Tetragonal Hf3TaPd2 from first principles

Hf3TaPd2 was modelled from Hf3ZrPd2 (P4mm) by replacing Zr by Ta.

Method
We optimised the atoms and lattice with plane-wave r2SCAN in our DFT code, keeping the symmetry. For comparison we relaxed it with PBEsol (our DFT code).

Computing times, on virtual CPUs of a shared AMD EPYC server
Method | k-points | One run
r2SCAN (our DFT code) | 12×12×4 | 1.7 min on 1 CPU
PBEsol (our DFT code) | 12×12×4 | 68 s on 1 CPU
r2SCAN+rVV10 (our DFT code) | 12×12×4 | 62 s on 1 CPU
mBEEF (VASP) | 12×12×4 | not given
HSE06 (our DFT code) | 10×10×3 | 72 s on 6 CPUs
PBEsol+DMFT (w2dynamics) | 14×14×4 | not given
One run is the wall time to compute the 6-atom cell from scratch, at fixed geometry with those k-points, plus any analysis of its bands, orbitals and charges, which differs between methods. DMFT's k-points and times are for primitive cells, which can have fewer atoms, and one run covers its bands and all the iterations of its loop.

The plasma energy is the unscreened one, from the bands' slopes on the Fermi surface, which was sampled on a fine grid of its own, and not on the k-mesh. It is not the plasmon's energy, which is shifted by transitions between bands. Among metals that have been measured, Drude fits to optical data mostly come within 10% of such values for simple and noble metals. They are up to about 40% lower for transition metals and their compounds, and lower still for strongly correlated ones. The mean over directions is a root mean square. Spin-orbit coupling can matter with Hf and Ta: in tests on metals with 5d elements, it lowered the plasma energy by 5% typically and 17% at most. The product ρλ of resistivity and mean free path follows from the Fermi surface alone, which was sampled on a fine grid of its own, and not on the k-mesh. It assumes one mean free path λ for all electrons, and gives neither ρ nor λ by itself. The smaller it is, the less resistivity a thin film's or wire's surfaces add. As a guide to real films it is rough: among metals that have been measured, fits to resistivity against thickness match it for some, and are larger for most, at times tenfold. The mean over directions is a harmonic one. Spin-orbit coupling can matter with Hf and Ta: in tests on W and Pt, it raised ρλ by 10 to 25%.

Structure
The crystal is tetragonal (P4mm). Its primitive cell in JSON:
{"lattice_angstrom": [[3.1563, 0.0, 0.0], [0.0, 3.1563, 0.0], [0.0, 0.0, 11.335]], "species": ["Ta", "Pd", "Pd", "Hf", "Hf", "Hf"], "fractional": [[0.5, 0.5, 0.8144], [0.0, 0.0, 0.6736], [0.5, 0.5, 0.1456], [0.0, 0.0, 0.9874], [0.0, 0.0, 0.3108], [0.5, 0.5, 0.4974]]}

Stability
At 0 K, PBEsol finds an imaginary vibration in a supercell of 192 atoms, which may only come from too few k-points, though PBEsol in the program VASP finds no imaginary vibration at the zone centre.

Properties
Property | r2SCAN | PBEsol
Formation energy (eV/atom) | −0.411 | −0.408
Volume per atom (Å³) | 18.82 | 18.43
Drude plasma energy (mean over directions), in eV | 3.66 | 3.70
Resistivity times mean free path, ρλ (mean over directions), in 10⁻¹⁶ Ω m² | 18.7 | 17.1

It has no band gap in r2SCAN. It has none in HSE06 either. Dynamical mean-field theory (PBEsol+DMFT in w2dynamics; U = 5.1 eV and J = 0.7 eV on Pd d) describes the paramagnet at 600 K. Such results depend on U and J. The paramagnet is a Fermi liquid. It has a mass enhancement of 1.0 and no large unscreened d moment.